Relaxed structures: Sr2TiTaO6

Biaxial strain was applied to Sr2TiTaO6 in the (001) plane. Positive strain is tensile. The atoms and the rest of the lattice relaxed, so that the only stress is the imposed one.

Sr2TiTaO6 (P4/mmm), -0.75% biaxial strain in the (001) plane, relaxed in PBEsol (VASP):
{"group": "P4/mmm", "cell": {"a": 3.937, "c": 7.97}, "sites": [["O", "2e", 0, 0.5, 0.5], ["O", "2f", 0, 0.5, 0], ["O", "2h", 0.5, 0.5, 0.25], ["Sr", "2g", 0, 0, 0.2299], ["Ta", "1d", 0.5, 0.5, 0.5], ["Ti", "1c", 0.5, 0.5, 0]]}

Sr2TiTaO6 (P4/mmm), +0.75% biaxial strain in the (001) plane, relaxed in PBEsol (VASP):
{"group": "P4/mmm", "cell": {"a": 3.997, "c": 7.908}, "sites": [["O", "2e", 0, 0.5, 0.5], ["O", "2f", 0, 0.5, 0], ["O", "2h", 0.5, 0.5, 0.2497], ["Sr", "2g", 0, 0, 0.2301], ["Ta", "1d", 0.5, 0.5, 0.5], ["Ti", "1c", 0.5, 0.5, 0]]}

Sr2TiTaO6 (P4/mmm), +1.5% biaxial strain in the (001) plane, relaxed in PBEsol (VASP):
{"group": "P4/mmm", "cell": {"a": 4.027, "c": 7.879}, "sites": [["O", "2e", 0, 0.5, 0.5], ["O", "2f", 0, 0.5, 0], ["O", "2h", 0.5, 0.5, 0.2496], ["Sr", "2g", 0, 0, 0.2303], ["Ta", "1d", 0.5, 0.5, 0.5], ["Ti", "1c", 0.5, 0.5, 0]]}

Sr2TiTaO6 (P4/mmm), +1.5% biaxial strain in the (001) plane, other dimensions held, relaxed in PBEsol (VASP):
{"group": "P4/mmm", "cell": {"a": 4.027, "c": 7.938}, "sites": [["O", "2e", 0, 0.5, 0.5], ["O", "2f", 0, 0.5, 0], ["O", "2h", 0.5, 0.5, 0.2501], ["Sr", "2g", 0, 0, 0.2298], ["Ta", "1d", 0.5, 0.5, 0.5], ["Ti", "1c", 0.5, 0.5, 0]]}
